Relaxed structures from a DFT study of interstitial O in Si2CN4 (Aea2)

They can include metastable forms and reference structures, such as a clean host or a free molecule. Learned potentials proposed many of the starting structures, and made any amorphous part.

A periodic cell (C12N48OSi24), relaxed in HSE06:
85
Lattice="10.9346 0 0 5.4673 -6.963 -7.2743 5.4673 6.963 -7.2743" pbc="T T T"
C 16.425 0.052 -14.358
C 10.973 0.087 -14.256
N 13.861 -1.095 -11.898
C 19.064 -0.076 -11.867
C 13.725 0.097 -11.929
N 18.968 1.121 -11.913
N 13.589 1.288 -11.915
N 19.149 -1.272 -11.772
Si 13.182 -4.067 -9.705
Si 15.907 -2.776 -9.711
Si 10.498 -2.729 -9.724
Si 16.933 2.834 -9.668
Si 11.532 2.892 -9.71
Si 8.756 4.064 -9.709
Si 14.253 4.233 -9.69
N 10.869 -1.11 -9.54
C 11.032 0.076 -9.533
N 11.197 1.257 -9.482
N 16.343 -1.165 -9.437
C 16.406 0.032 -9.446
N 16.462 1.231 -9.403
O 8.831 -4.451 -9.043
N 17.08 -3.797 -8.964
N 14.386 -3.087 -8.955
N 13.033 3.261 -8.956
N 10.271 3.791 -8.964
N 11.677 -3.714 -8.943
N 9.001 -3.008 -8.9
N 7.536 3.118 -8.938
N 15.759 3.874 -8.921
Si 6.062 -4.07 -7.264
Si 11.517 -4.102 -7.275
Si 14.231 -2.766 -7.269
Si 13.152 2.871 -7.285
Si 10.405 4.207 -7.308
Si 8.827 -2.697 -7.21
Si 7.666 2.874 -7.243
Si 15.863 4.234 -7.235
N 13.473 1.225 -7.053
N 10.742 5.837 -7.076
N 11.179 -5.736 -7.038
N 13.846 -1.143 -6.986
N 8.615 -1.046 -7.014
C 13.663 0.042 -7.044
C 8.273 0.102 -6.975
N 16.157 5.884 -6.979
N 5.792 -5.711 -6.926
N 7.941 1.247 -6.89
N 11.63 3.259 -6.57
N 13.033 -3.767 -6.521
N 7.56 -3.624 -6.516
N 10.315 -3.16 -6.476
N 15.756 -3.117 -6.534
N 6.164 3.281 -6.506
N 8.903 3.838 -6.53
N 14.359 3.806 -6.491
Si 13.175 -4.192 -4.857
Si 7.734 -4.043 -4.855
Si 4.961 -2.781 -4.851
N 10.814 1.225 -4.86
Si 11.384 2.822 -4.939
Si 8.736 4.229 -4.858
Si 10.495 -2.786 -4.813
Si 6.002 2.866 -4.845
Si 14.145 4.083 -4.794
C 10.868 0.032 -4.731
N 10.912 -1.159 -4.569
N 5.224 -1.133 -4.572
C 5.457 0.044 -4.617
N 5.682 1.221 -4.616
N 12.921 3.014 -4.159
N 11.679 -3.793 -4.07
N 6.223 -3.691 -4.102
N 3.472 -3.25 -4.103
N 8.956 -3.093 -4.088
N 7.509 3.277 -4.098
N 4.758 3.788 -4.083
N 10.25 3.838 -4.115
Si 1.933 2.385 -2.565
N 12.595 0.719 -2.55
C 2.306 -0.28 -2.364
N 8.389 -1.109 -2.158
C 8.258 0.082 -2.207
N 8.124 1.273 -2.209
N 2.921 -1.278 -2.139

A periodic cell (C12N48OSi24, charge -1, net moment 1 μB), relaxed in HSE06:
85
Lattice="10.9346 0 0 5.4673 -6.963 -7.2743 5.4673 6.963 -7.2743" pbc="T T T"
C 10.96 -0.002 -14.31
C 16.412 -0.004 -14.33
N 13.837 -1.176 -11.864
N 19.298 -1.206 -11.863
C 13.671 0.012 -11.902
C 19.124 -0.021 -11.896
N 13.508 1.201 -11.894
N 18.941 1.164 -11.881
Si 7.679 -4.169 -9.702
Si 13.152 -4.16 -9.707
Si 10.423 -2.835 -9.721
Si 15.881 -2.82 -9.695
Si 11.478 2.818 -9.709
Si 16.943 2.82 -9.694
Si 8.746 4.137 -9.704
Si 14.213 4.158 -9.68
C 10.95 -0.011 -9.485
C 16.41 0 -9.47
N 11.126 1.177 -9.477
N 10.775 -1.196 -9.448
N 16.248 -1.188 -9.446
N 16.569 1.187 -9.449
N 8.919 -3.23 -8.958
N 7.52 3.18 -8.95
N 11.646 -3.778 -8.946
N 17.106 -3.776 -8.943
N 14.37 -3.185 -8.947
N 12.987 3.181 -8.947
N 10.249 3.755 -8.941
N 15.727 3.777 -8.936
Si 6.005 -4.134 -7.263
Si 11.477 -4.147 -7.276
Si 8.753 -2.816 -7.296
Si 14.209 -2.82 -7.271
Si 7.681 2.816 -7.271
Si 13.149 2.817 -7.271
Si 10.408 4.139 -7.274
Si 15.897 4.131 -7.255
N 8.445 -1.171 -7.169
C 8.26 0.01 -7.117
N 8.101 1.197 -7.067
N 5.658 -5.775 -7.011
N 11.101 -5.778 -7.021
N 13.806 -1.194 -7.042
C 13.664 -0.004 -7.049
N 13.5 1.183 -7.027
N 5.33 5.773 -7.01
N 10.788 5.771 -7.037
N 7.522 -3.751 -6.523
N 12.989 -3.793 -6.523
N 10.254 -3.19 -6.52
N 15.72 -3.172 -6.517
N 6.173 3.157 -6.519
N 11.634 3.186 -6.519
N 8.897 3.792 -6.518
N 14.369 3.779 -6.523
Si 13.146 -4.157 -4.848
Si 7.677 -4.117 -4.847
Si 10.414 -2.817 -4.847
Si 4.94 -2.749 -4.834
Si 5.979 2.697 -4.837
Si 11.469 2.821 -4.845
Si 8.72 4.142 -4.842
Si 14.225 4.125 -4.842
O 7.107 -0.404 -4.671
N 10.801 -1.188 -4.606
C 5.898 -0.052 -4.593
C 10.937 0.003 -4.624
N 5.428 1.166 -4.56
N 11.081 1.193 -4.595
N 5.1 -1.124 -4.478
N 6.164 -3.761 -4.104
N 11.632 -3.784 -4.097
N 3.431 -3.213 -4.096
N 8.908 -3.176 -4.082
N 7.517 3.165 -4.1
N 12.985 3.173 -4.097
N 4.807 3.793 -4.116
N 10.25 3.79 -4.098
C 2.722 -0.022 -2.189
N 2.513 1.157 -2.167
N 2.902 -1.206 -2.138
N 8.415 -1.186 -2.063
C 8.232 -0.003 -2.147
N 8.074 1.185 -2.133

A periodic cell (C12N48OSi24, charge -2), relaxed in HSE06:
85
Lattice="10.9346 0 0 5.4673 -6.963 -7.2743 5.4673 6.963 -7.2743" pbc="T T T"
C 16.428 -0.072 -14.345
C 10.819 0.128 -14.299
N 14.005 -1.12 -11.991
C 13.748 0.047 -11.959
N 13.516 1.225 -11.893
N 19.272 -1.241 -11.773
C 19.102 -0.057 -11.826
N 18.919 1.133 -11.834
Si 10.433 -2.895 -9.757
Si 7.665 -4.196 -9.671
Si 13.157 -4.06 -9.68
Si 15.881 -2.77 -9.672
Si 11.475 2.768 -9.695
Si 14.151 4.211 -9.697
Si 16.896 2.878 -9.616
Si 8.686 4.052 -9.622
C 11.002 -0.068 -9.499
N 11.291 1.098 -9.521
N 10.744 -1.237 -9.437
N 16.254 -1.133 -9.449
C 16.335 0.066 -9.422
N 16.398 1.261 -9.353
N 15.667 3.907 -8.958
N 11.647 -3.797 -8.898
N 17.102 -3.725 -8.919
N 8.933 -3.283 -8.949
N 14.377 -3.12 -8.885
N 7.453 3.164 -8.868
N 12.963 3.215 -8.933
N 10.224 3.666 -8.928
N 8.591 1.118 -7.792
C 8.536 -0.027 -7.443
Si 8.769 -2.819 -7.293
Si 13.142 2.848 -7.259
Si 10.37 4.054 -7.258
Si 15.824 4.247 -7.266
Si 11.48 -4.199 -7.246
Si 5.988 -4.052 -7.239
Si 14.176 -2.792 -7.211
N 8.478 -1.188 -7.079
Si 7.659 2.542 -7.113
N 10.772 5.708 -7.09
N 16.028 5.928 -7.065
N 11.154 -5.848 -7.011
C 13.643 0.018 -7.012
N 13.561 1.212 -7.046
N 5.585 -5.659 -6.935
N 13.717 -1.18 -6.931
N 6.105 3.345 -6.58
N 12.987 -3.817 -6.475
N 7.509 -3.718 -6.512
N 10.245 -3.265 -6.491
N 15.706 -3.087 -6.474
N 11.624 3.139 -6.496
N 8.897 3.693 -6.492
N 14.311 3.841 -6.513
O 7.34 1.608 -5.759
Si 6.187 2.62 -4.99
Si 8.744 4.151 -4.851
Si 13.115 -4.189 -4.79
Si 7.661 -4.112 -4.849
Si 4.908 -2.789 -4.779
Si 10.398 -2.841 -4.832
Si 11.464 2.804 -4.815
Si 14.253 4.089 -4.806
N 10.804 -1.208 -4.63
C 10.924 -0.014 -4.617
N 11.061 1.175 -4.553
N 5.255 -1.181 -4.465
C 5.33 0.023 -4.41
N 5.362 1.215 -4.282
N 6.148 -3.778 -4.087
N 8.869 -3.144 -4.089
N 12.993 3.118 -4.077
N 4.832 3.736 -4.137
N 10.262 3.791 -4.062
N 11.598 -3.799 -4.049
N 3.402 -3.23 -4.045
N 7.472 3.402 -3.995
N 8.235 -1.131 -2.21
C 8.191 0.071 -2.241
N 8.148 1.268 -2.221
N 2.955 -1.23 -2.133
C 2.688 -0.062 -2.136
N 2.408 1.109 -2.091

A periodic cell (C12N48OSi24, charge +2), relaxed in HSE06:
85
Lattice="10.9346 0 0 5.4673 -6.963 -7.2743 5.4673 6.963 -7.2743" pbc="T T T"
C 16.297 0.071 -14.406
C 10.919 0.002 -14.293
O 15.75 -0.939 -12.593
N 14.397 -1.118 -12.203
C 13.841 0.031 -12.029
N 19.221 -1.186 -11.876
C 19.124 0.008 -11.908
N 13.439 1.109 -11.882
N 19.01 1.201 -11.905
Si 7.676 -4.14 -9.685
Si 13.133 -4.102 -9.693
Si 15.882 -2.857 -9.682
Si 10.373 -2.75 -9.714
Si 16.924 2.789 -9.689
Si 11.454 2.867 -9.674
Si 8.694 4.176 -9.681
Si 14.208 4.167 -9.689
N 16.223 -1.209 -9.566
N 10.718 -1.115 -9.472
C 16.396 -0.024 -9.499
C 10.88 0.071 -9.45
N 16.547 1.163 -9.414
N 11.047 1.259 -9.386
N 11.626 -3.685 -8.961
N 17.101 -3.789 -8.919
N 8.889 -3.166 -8.937
N 14.363 -3.174 -8.93
N 7.515 3.147 -8.949
N 12.969 3.225 -8.944
N 15.717 3.786 -8.95
N 10.255 3.892 -8.937
N 11.134 -5.786 -7.285
Si 5.975 -4.156 -7.253
Si 11.5 -4.017 -7.312
Si 8.72 -2.839 -7.263
Si 14.21 -2.785 -7.262
Si 7.621 2.749 -7.286
Si 13.15 2.837 -7.28
Si 10.365 4.062 -7.263
Si 15.868 4.153 -7.275
N 5.609 -5.773 -6.965
N 13.822 -1.167 -7.007
C 8.173 -0.048 -7.001
C 13.65 0.02 -7.045
N 7.962 1.13 -7.003
N 13.469 1.204 -7.04
N 5.308 5.776 -7.005
N 8.383 -1.227 -6.941
N 10.455 5.866 -6.736
N 7.509 -3.821 -6.509
N 12.981 -3.769 -6.518
N 10.223 -3.262 -6.501
N 15.715 -3.154 -6.507
N 6.143 3.179 -6.52
N 11.64 3.245 -6.505
N 8.886 3.668 -6.517
N 14.354 3.798 -6.524
Si 8.776 3.978 -4.856
Si 14.171 4.163 -4.853
Si 7.619 -4.069 -4.837
Si 13.151 -4.14 -4.834
Si 10.41 -2.862 -4.831
Si 4.916 -2.769 -4.837
Si 11.499 2.756 -4.845
Si 5.953 2.851 -4.846
C 10.966 -0.061 -4.668
N 11.175 1.117 -4.704
N 5.312 -1.152 -4.563
N 10.757 -1.238 -4.595
C 5.478 0.036 -4.581
N 5.653 1.222 -4.539
N 6.131 -3.767 -4.083
N 11.622 -3.831 -4.094
N 8.896 -3.248 -4.08
N 3.409 -3.143 -4.08
N 12.979 3.171 -4.087
N 7.453 3.313 -4.077
N 10.226 3.623 -4.056
N 4.753 3.829 -4.103
C 8.188 0.032 -2.257
N 8.386 -1.151 -2.229
C 2.703 0.009 -2.153
N 7.969 1.213 -2.237
N 2.841 -1.182 -2.081
N 2.578 1.198 -2.147

A periodic cell (C12N48OSi24, charge +2), relaxed in DD-RSH-CAM:
85
Lattice="10.9346 0 0 5.4673 -6.963 -7.2743 5.4673 6.963 -7.2743" pbc="T T T"
C 16.276 0.076 -14.377
C 10.93 0 -14.313
O 15.713 -0.96 -12.615
N 14.38 -1.119 -12.23
C 13.849 0.044 -12.057
N 19.284 -1.172 -11.894
C 19.119 0.006 -11.926
N 13.47 1.122 -11.924
N 18.936 1.184 -11.931
Si 7.671 -4.142 -9.678
Si 13.137 -4.113 -9.672
Si 10.378 -2.768 -9.702
Si 15.881 -2.842 -9.668
Si 16.92 2.804 -9.681
Si 11.459 2.851 -9.67
Si 8.701 4.169 -9.677
Si 14.2 4.169 -9.673
N 16.198 -1.189 -9.553
N 10.708 -1.127 -9.486
C 10.895 0.048 -9.479
C 16.392 -0.012 -9.515
N 16.564 1.167 -9.465
N 11.091 1.226 -9.442
N 17.108 -3.766 -8.903
N 11.633 -3.69 -8.938
N 8.9 -3.195 -8.922
N 14.371 -3.19 -8.916
N 7.5 3.182 -8.927
N 12.96 3.234 -8.923
N 10.244 3.843 -8.916
N 15.698 3.769 -8.928
Si 11.492 -4.014 -7.292
Si 8.72 -2.826 -7.26
Si 14.21 -2.789 -7.254
Si 7.62 2.756 -7.274
Si 13.149 2.829 -7.264
Si 10.369 4.049 -7.25
Si 15.867 4.153 -7.261
N 11.115 -5.791 -7.245
Si 5.978 -4.155 -7.244
C 13.653 0.015 -7.059
N 13.443 1.188 -7.052
N 5.664 -5.788 -6.994
N 8.396 -1.206 -6.995
N 13.856 -1.16 -7.03
C 8.171 -0.038 -7.042
N 7.946 1.13 -7.042
N 5.28 5.786 -7.025
N 10.423 5.866 -6.736
N 7.5 -3.783 -6.495
N 12.966 -3.743 -6.5
N 10.216 -3.252 -6.488
N 15.7 -3.187 -6.488
N 6.153 3.2 -6.499
N 11.646 3.248 -6.484
N 8.898 3.65 -6.498
N 14.364 3.772 -6.504
Si 13.138 -4.14 -4.825
Si 7.631 -4.045 -4.831
Si 4.915 -2.782 -4.827
Si 10.409 -2.836 -4.823
Si 5.964 2.836 -4.833
Si 11.498 2.769 -4.825
Si 8.781 3.974 -4.841
Si 14.181 4.161 -4.841
C 10.958 -0.038 -4.673
N 11.175 1.132 -4.682
N 5.271 -1.151 -4.593
N 10.741 -1.208 -4.631
C 5.474 0.024 -4.608
N 5.685 1.198 -4.574
N 11.626 -3.785 -4.076
N 6.152 -3.745 -4.068
N 3.42 -3.184 -4.064
N 8.903 -3.232 -4.064
N 12.972 3.201 -4.069
N 7.463 3.301 -4.058
N 4.75 3.79 -4.084
N 10.225 3.63 -4.038
N 8.389 -1.147 -2.225
C 2.713 0.008 -2.186
C 8.185 0.028 -2.246
N 2.548 1.185 -2.18
N 7.962 1.201 -2.224
N 2.895 -1.171 -2.124

A periodic cell (C12N48OSi24, charge +1, net moment 1 μB), relaxed in DD-RSH-CAM:
85
Lattice="10.9346 0 0 5.4673 -6.963 -7.2743 5.4673 6.963 -7.2743" pbc="T T T"
C 10.962 0.031 -14.352
C 16.394 0.011 -14.334
N 19.422 -1.165 -11.88
C 13.658 -0.002 -11.901
C 19.152 -0.002 -11.909
N 13.55 1.173 -11.931
N 18.881 1.155 -11.899
N 13.75 -1.202 -11.824
Si 7.709 -4.15 -9.697
Si 10.47 -2.883 -9.732
Si 15.951 -2.735 -9.659
Si 11.489 2.765 -9.68
Si 16.941 2.882 -9.702
Si 8.761 4.142 -9.701
Si 14.19 4.157 -9.714
N 10.837 -1.241 -9.587
N 16.301 -1.109 -9.47
C 10.993 -0.058 -9.544
C 16.434 0.076 -9.486
N 11.155 1.122 -9.47
N 16.562 1.258 -9.463
Si 13.295 -4.157 -9.433
N 15.705 3.84 -8.975
N 11.71 -3.787 -8.924
N 17.153 -3.721 -8.931
N 8.971 -3.237 -8.949
N 14.458 -3.086 -8.852
N 7.509 3.246 -8.937
N 12.988 3.197 -8.939
N 10.257 3.729 -8.936
Si 6.045 -4.126 -7.27
Si 8.78 -2.81 -7.29
Si 7.662 2.816 -7.286
Si 13.145 2.828 -7.272
Si 10.422 4.15 -7.285
Si 15.865 4.207 -7.316
Si 11.5 -4.14 -7.243
Si 14.266 -2.754 -7.179
N 5.707 -5.763 -7.061
N 8.444 -1.166 -7.1
C 8.22 0.004 -7.117
N 7.993 1.176 -7.097
N 13.407 1.179 -7.076
N 11.166 -5.785 -7.031
C 13.677 0.025 -7.003
N 10.679 5.804 -7.043
N 16.217 5.82 -7.048
N 13.941 -1.134 -6.885
N 6.125 3.198 -6.595
N 7.55 -3.75 -6.52
N 13.015 -3.749 -6.507
N 10.277 -3.182 -6.516
N 15.761 -3.205 -6.476
N 11.655 3.239 -6.502
N 8.911 3.747 -6.503
N 14.398 3.75 -6.509
N 4.922 1.017 -5.167
Si 5.598 2.534 -5.126
Si 7.714 -4.136 -4.859
Si 10.426 -2.778 -4.852
C 5.121 -0.126 -4.86
Si 8.856 4.247 -4.885
Si 13.148 -4.154 -4.838
Si 4.978 -2.893 -4.808
Si 11.498 2.842 -4.839
Si 14.217 4.161 -4.841
N 10.736 -1.131 -4.639
C 10.917 0.046 -4.644
N 11.086 1.228 -4.606
N 5.302 -1.253 -4.533
O 7.065 2.158 -4.401
N 6.213 -3.825 -4.074
N 11.656 -3.714 -4.093
N 3.469 -3.262 -4.075
N 8.919 -3.18 -4.099
N 12.995 3.216 -4.086
N 4.79 3.656 -4.121
N 10.299 3.843 -4.07
N 7.796 3.117 -3.916
N 2.993 -1.172 -2.239
N 8.327 -1.167 -2.223
C 2.763 -0.003 -2.243
N 2.533 1.167 -2.209
C 8.274 0.011 -2.129
N 8.235 1.204 -1.996

A periodic cell (C12N48OSi24), relaxed in DD-RSH-CAM:
85
Lattice="10.9346 0 0 5.4673 -6.963 -7.2743 5.4673 6.963 -7.2743" pbc="T T T"
C 16.422 0.055 -14.377
C 10.972 0.072 -14.289
N 13.873 -1.102 -11.908
C 19.076 -0.057 -11.892
C 13.705 0.078 -11.938
N 18.94 1.129 -11.927
N 13.538 1.258 -11.928
N 19.203 -1.242 -11.814
Si 13.169 -4.079 -9.696
Si 15.892 -2.789 -9.703
Si 10.507 -2.71 -9.712
Si 16.939 2.825 -9.662
Si 11.528 2.901 -9.7
Si 8.754 4.061 -9.705
Si 14.25 4.221 -9.678
N 10.867 -1.088 -9.558
N 16.286 -1.167 -9.457
C 16.405 0.019 -9.468
C 11.043 0.088 -9.548
N 11.223 1.259 -9.501
N 16.521 1.205 -9.434
O 8.815 -4.379 -9.041
N 17.084 -3.784 -8.958
N 11.679 -3.694 -8.923
N 14.386 -3.128 -8.941
N 9.022 -2.969 -8.869
N 7.526 3.143 -8.922
N 13.016 3.283 -8.932
N 10.259 3.776 -8.945
N 15.744 3.827 -8.908
Si 6.057 -4.083 -7.262
Si 11.509 -4.099 -7.261
Si 14.228 -2.775 -7.267
Si 13.153 2.866 -7.272
Si 10.404 4.21 -7.295
Si 8.82 -2.692 -7.184
Si 7.666 2.874 -7.235
Si 15.864 4.219 -7.233
N 11.189 -5.742 -7.063
C 13.667 0.038 -7.068
N 13.453 1.211 -7.069
N 10.726 5.849 -7.099
N 5.786 -5.732 -6.967
N 13.877 -1.136 -7.028
N 8.594 -1.048 -6.965
C 8.269 0.099 -6.965
N 16.161 5.874 -7.015
N 7.953 1.242 -6.922
N 11.637 3.273 -6.555
N 13.017 -3.741 -6.5
N 7.551 -3.632 -6.503
N 10.299 -3.176 -6.454
N 15.744 -3.145 -6.518
N 6.168 3.284 -6.487
N 8.908 3.822 -6.516
N 14.371 3.785 -6.474
Si 11.388 2.831 -4.929
Si 13.168 -4.181 -4.846
Si 7.729 -4.061 -4.845
Si 4.964 -2.783 -4.843
Si 10.486 -2.789 -4.8
N 10.886 1.221 -4.835
Si 5.997 2.863 -4.829
Si 14.154 4.097 -4.788
Si 8.733 4.218 -4.85
C 10.879 0.033 -4.721
N 10.861 -1.153 -4.578
N 5.217 -1.126 -4.611
C 5.45 0.044 -4.64
N 5.678 1.214 -4.632
N 11.685 -3.768 -4.052
N 6.23 -3.675 -4.087
N 3.48 -3.263 -4.094
N 8.96 -3.135 -4.066
N 12.909 3.064 -4.137
N 7.501 3.28 -4.084
N 4.757 3.784 -4.064
N 10.235 3.814 -4.1
Si 1.942 2.421 -2.556
N 12.685 0.757 -2.545
C 2.351 -0.26 -2.381
N 2.922 -1.28 -2.185
N 8.426 -1.106 -2.192
C 8.248 0.072 -2.228
N 8.068 1.249 -2.226

A periodic cell (C12N48OSi24, charge -1, net moment 1 μB), relaxed in DD-RSH-CAM:
85
Lattice="10.9346 0 0 5.4673 -6.963 -7.2743 5.4673 6.963 -7.2743" pbc="T T T"
C 10.954 -0.002 -14.335
C 16.411 -0.001 -14.346
N 13.861 -1.174 -11.896
N 19.319 -1.188 -11.899
C 13.671 0.003 -11.923
C 19.129 -0.013 -11.922
N 13.483 1.182 -11.911
N 18.934 1.164 -11.905
Si 7.685 -4.161 -9.688
Si 13.146 -4.162 -9.694
Si 10.422 -2.829 -9.705
Si 15.881 -2.826 -9.683
Si 11.475 2.824 -9.689
Si 16.947 2.816 -9.683
Si 8.74 4.144 -9.691
Si 14.213 4.158 -9.674
N 10.749 -1.178 -9.467
N 16.215 -1.181 -9.475
C 10.946 -0.003 -9.497
C 16.412 -0.005 -9.495
N 11.146 1.174 -9.489
N 16.606 1.17 -9.481
N 11.653 -3.755 -8.923
N 17.119 -3.757 -8.924
N 8.925 -3.232 -8.935
N 14.379 -3.21 -8.928
N 7.512 3.199 -8.929
N 12.976 3.21 -8.926
N 10.235 3.746 -8.922
N 15.716 3.749 -8.923
Si 6.011 -4.137 -7.252
Si 11.478 -4.145 -7.263
Si 8.75 -2.814 -7.277
Si 14.213 -2.816 -7.262
Si 7.674 2.81 -7.259
Si 13.15 2.822 -7.259
Si 10.407 4.141 -7.26
Si 15.897 4.13 -7.251
N 8.465 -1.164 -7.159
N 13.859 -1.176 -7.057
C 8.244 0.004 -7.112
C 13.671 0.001 -7.068
N 8.054 1.18 -7.085
N 13.464 1.175 -7.059
N 10.75 5.786 -7.051
N 5.678 -5.786 -7.038
N 11.136 -5.788 -7.047
N 5.298 5.785 -7.043
N 12.981 -3.761 -6.502
N 7.519 -3.745 -6.502
N 10.244 -3.212 -6.498
N 15.715 -3.193 -6.499
N 6.181 3.186 -6.5
N 11.644 3.205 -6.5
N 8.905 3.762 -6.503
N 14.38 3.763 -6.504
Si 13.146 -4.152 -4.834
Si 7.681 -4.125 -4.832
Si 4.943 -2.767 -4.82
Si 10.413 -2.818 -4.833
Si 5.976 2.699 -4.827
Si 11.473 2.818 -4.833
Si 8.723 4.133 -4.832
Si 14.223 4.131 -4.832
O 7.089 -0.439 -4.679
N 10.765 -1.178 -4.628
C 5.917 -0.049 -4.609
C 10.939 0.001 -4.646
N 5.442 1.156 -4.601
N 11.126 1.178 -4.625
N 5.107 -1.13 -4.453
N 6.176 -3.753 -4.081
N 11.641 -3.766 -4.079
N 3.437 -3.219 -4.078
N 8.92 -3.203 -4.064
N 7.507 3.184 -4.079
N 12.975 3.202 -4.076
N 4.792 3.78 -4.092
N 10.242 3.762 -4.077
N 2.913 -1.189 -2.17
C 2.724 -0.013 -2.209
C 8.227 -0.004 -2.181
N 2.507 1.158 -2.185
N 8.024 1.17 -2.155
N 8.459 -1.172 -2.106

A periodic cell (C12N48OSi24, charge -2), relaxed in DD-RSH-CAM:
85
Lattice="10.9346 0 0 5.4673 -6.963 -7.2743 5.4673 6.963 -7.2743" pbc="T T T"
C 16.426 -0.05 -14.353
C 10.829 0.103 -14.336
N 14.008 -1.116 -11.965
C 13.743 0.041 -11.951
C 19.106 -0.048 -11.863
N 18.896 1.13 -11.866
N 13.497 1.21 -11.905
N 19.305 -1.22 -11.826
Si 7.674 -4.188 -9.665
Si 13.145 -4.063 -9.662
Si 10.43 -2.879 -9.737
Si 15.885 -2.785 -9.653
Si 11.466 2.781 -9.675
Si 14.157 4.198 -9.685
Si 16.909 2.868 -9.61
Si 8.689 4.065 -9.614
N 10.725 -1.212 -9.464
N 16.221 -1.139 -9.455
C 10.977 -0.049 -9.51
N 11.252 1.115 -9.521
C 16.353 0.048 -9.443
N 16.468 1.232 -9.394
N 11.649 -3.762 -8.875
N 17.117 -3.723 -8.898
N 8.94 -3.29 -8.93
N 14.392 -3.165 -8.867
N 7.453 3.188 -8.855
N 12.956 3.224 -8.915
N 10.219 3.684 -8.905
N 15.66 3.858 -8.938
N 8.527 1.105 -7.783
C 8.507 -0.034 -7.451
Si 8.765 -2.827 -7.28
Si 15.826 4.229 -7.258
Si 11.476 -4.181 -7.232
Si 5.995 -4.078 -7.226
Si 14.19 -2.802 -7.204
Si 13.134 2.845 -7.247
Si 10.373 4.081 -7.241
N 8.49 -1.196 -7.114
N 13.503 1.195 -7.057
Si 7.665 2.559 -7.095
N 10.756 5.74 -7.086
N 16.011 5.917 -7.104
N 11.168 -5.836 -7.035
N 5.629 -5.699 -6.98
N 13.786 -1.172 -6.978
C 13.649 0.014 -7.037
N 6.108 3.346 -6.561
N 12.976 -3.786 -6.457
N 7.505 -3.718 -6.489
N 10.236 -3.266 -6.469
N 15.701 -3.139 -6.453
N 11.629 3.172 -6.478
N 8.91 3.702 -6.468
N 14.322 3.812 -6.499
O 7.367 1.66 -5.73
Si 6.196 2.624 -4.972
Si 13.118 -4.184 -4.782
Si 7.661 -4.122 -4.83
Si 4.91 -2.798 -4.769
Si 10.399 -2.836 -4.816
Si 11.466 2.811 -4.807
Si 14.254 4.094 -4.801
Si 8.744 4.154 -4.826
N 10.762 -1.191 -4.632
C 10.927 -0.01 -4.633
N 11.107 1.167 -4.589
N 5.217 -1.183 -4.503
C 5.319 0.012 -4.453
N 5.371 1.195 -4.338
N 6.158 -3.76 -4.062
N 8.88 -3.172 -4.069
N 12.982 3.154 -4.06
N 4.818 3.727 -4.108
N 11.612 -3.777 -4.034
N 3.413 -3.25 -4.028
N 7.472 3.412 -3.967
N 10.254 3.77 -4.039
C 8.178 0.06 -2.255
N 2.952 -1.215 -2.167
N 8.285 -1.13 -2.24
C 2.697 -0.052 -2.175
N 8.072 1.246 -2.224
N 2.428 1.114 -2.14

A periodic cell (C12N48OSi24), relaxed in HSE06:
85
Lattice="10.9346 0 0 5.4673 -6.963 -7.2743 5.4673 6.963 -7.2743" pbc="T T T"
C 16.457 -0.095 -14.354
C 10.862 0.075 -14.293
C 13.766 -0.076 -11.957
N 13.604 1.11 -11.965
N 13.931 -1.257 -11.905
C 19.138 -0.033 -11.87
N 19.072 1.164 -11.86
N 19.198 -1.231 -11.827
N 11.733 3.006 -11.324
Si 7.663 -4.233 -9.665
Si 13.137 -4.209 -9.734
Si 10.399 -2.871 -9.667
Si 15.886 -2.871 -9.708
Si 16.967 2.765 -9.694
Si 8.795 4.072 -9.69
Si 14.252 4.102 -9.7
Si 11.56 2.7 -9.631
N 16.205 -1.226 -9.477
C 16.396 -0.043 -9.469
C 11.007 -0.098 -9.397
N 11.345 1.051 -9.431
N 16.579 1.143 -9.412
N 10.679 -1.244 -9.315
N 11.637 -3.838 -8.956
N 14.363 -3.261 -8.997
N 7.555 3.121 -8.958
N 17.097 -3.804 -8.916
N 8.898 -3.285 -8.93
N 13.05 3.16 -8.902
N 10.292 3.626 -8.939
N 15.769 3.766 -8.945
Si 14.118 -2.822 -7.366
Si 11.471 -4.229 -7.285
Si 8.738 -2.867 -7.27
N 13.552 -1.225 -7.28
Si 7.694 2.779 -7.276
Si 10.469 4.044 -7.279
Si 15.906 4.192 -7.281
Si 5.945 -4.084 -7.221
C 13.602 -0.032 -7.153
Si 13.226 2.784 -7.24
N 10.853 5.677 -7.065
N 16.231 5.842 -7.063
N 11.128 -5.866 -7.047
N 8.413 -1.224 -7.039
C 8.189 -0.046 -7.041
N 7.958 1.131 -6.997
N 13.642 1.159 -6.993
N 5.482 -5.692 -6.925
N 15.654 -3.015 -6.587
N 7.493 -3.788 -6.509
N 12.985 -3.838 -6.54
N 10.244 -3.278 -6.523
N 11.69 3.095 -6.51
N 6.207 3.253 -6.528
N 8.956 3.69 -6.53
N 14.411 3.788 -6.496
Si 4.666 -2.389 -4.992
N 4.394 -0.724 -4.974
Si 7.765 -4.234 -4.874
Si 13.172 -4.188 -4.861
Si 10.448 -2.894 -4.857
Si 6.023 2.897 -4.861
Si 8.799 4.071 -4.864
C 5.038 0.277 -4.789
Si 11.518 2.731 -4.84
Si 14.204 4.13 -4.818
N 10.855 -1.272 -4.631
C 10.991 -0.082 -4.631
N 11.126 1.109 -4.583
N 5.652 1.277 -4.566
O 6.097 -2.512 -4.194
N 11.651 -3.872 -4.105
N 8.945 -3.251 -4.094
N 3.412 -3.167 -4.115
N 13.026 3.094 -4.077
N 7.539 3.172 -4.116
N 10.297 3.702 -4.104
N 4.806 3.844 -4.087
N 8.444 -1.228 -2.188
C 8.224 -0.053 -2.234
N 8.009 1.125 -2.227
N 3.056 -1.251 -2.078
C 2.771 -0.085 -2.134
N 2.49 1.081 -2.132
